Crystal record: Pd3Ni3Ag2AuIn6 (R3)

This crystal was built from PdNiAuIn2 (P3m1; itself made from Ni2In3 by substitution) by replacing 66.7% of the Au by Ag in an ordered pattern.

Method
The geometry is from r2SCAN (our DFT code, 500 eV cutoff) under symmetry constraints. Values from the hybrid HSE06 (our DFT code), the machine-learned potential PET-OMat-S and the hybrid HISS (our DFT code) follow a separate relaxation.

Computing times, on virtual CPUs of a shared AMD EPYC server
Method | k-points | One run
r2SCAN (our DFT code) | 5×5×5 | 2.8 min on 1 CPU
r2SCAN (VASP) | 5×5×5 | not given
r2SCAN-L (VASP) | 5×5×5 | not given
r2SCAN (our DFT code, second run) | 5×5×5 | 1.8 min on 1 CPU
HSE06 (our DFT code) | 5×5×5 | 2.5 min on 8 CPUs
HISS (our DFT code) | 5×5×5 | 4.4 min on 8 CPUs
PET-OMat-S | n/a | under 1 s on 1 CPU
One run is the wall time to compute the 15-atom cell from scratch, at fixed geometry with those k-points, plus any analysis of its bands, orbitals and charges, which differs between methods.

The properties listed below are for a state with no moment on Ni. HSE06 tends to make a metal's bands too wide and its moments too large, so a GGA is often nearer to measurement. HISS tends to make a metal's bands too wide and its moments too large, so a GGA is often nearer to measurement. HISS is a doubly range-separated hybrid on PBE, with exact exchange only at middle range. The density of states is a broadened average over interpolated bands, and can be 20% or more from the value at the Fermi level itself.

Structure
data_Pd3Ni3Ag2AuIn6
_symmetry_space_group_name_H-M 'R3'
_symmetry_Int_Tables_number 146
_cell_length_a 7.567
_cell_length_b 7.567
_cell_length_c 16.367
_cell_angle_alpha 90
_cell_angle_beta 90
_cell_angle_gamma 120
loop_
_atom_site_label
_atom_site_fract_x
_atom_site_fract_y
_atom_site_fract_z
Ni1 0.336 0.3329 0.0402
Pd1 0 0 0.284
Pd2 0 0 0.6174
Pd3 0 0 0.9511
In1 0.6664 0.0008 0.2057
In2 0.0025 0.3339 0.0193
Ag1 0 0 0.1171
Ag2 0 0 0.4506
Au1 0 0 0.784

Properties
Formation energy (eV/atom): r2SCAN gives −0.258, HSE06 gives −0.317, PET-OMat-S gives −0.233
Volume per atom (Å³): r2SCAN gives 18.04, HSE06 gives 18.15, PET-OMat-S gives 18.68, HISS gives 17.98
Bulk modulus (GPa): PET-OMat-S gives 97
Density of states within 0.4 eV of E_F (states/eV per atom): r2SCAN gives 0.48, HSE06 gives 0.38, HISS gives 0.35

It has no band gap in r2SCAN. It has none in HSE06 or HISS either.

Stability
At 0 K, PET-OMat-S finds no imaginary vibration at the zone centre.